Relaxed structures: Cd2ZnSSe2

In Cd2ZnSSe2, every Cd atom was replaced by Hg or Pb. Each began in the structure of Cd2ZnSSe2, and the atoms and the lattice relaxed within its symmetry.

Hg2ZnSSe2 (Cm), held on the lattice of Cd2ZnSSe2, relaxed in PBE (VASP):
{"group": "Cm", "cell": {"a": 13.919, "b": 4.199, "c": 5.976, "beta": 115.17}, "sites": [["Hg", "2a", 0.0019, 0, 0.0092], ["Hg", "2a", 0.1719, 0.5, 0.6605], ["S", "2a", 0.1758, 0, 0.4102], ["Se", "2a", 0.3321, 0.5, 0.1137], ["Se", "2a", 0.4916, 0, 0.7223], ["Zn", "2a", 0.3267, 0, 0.3341]]}
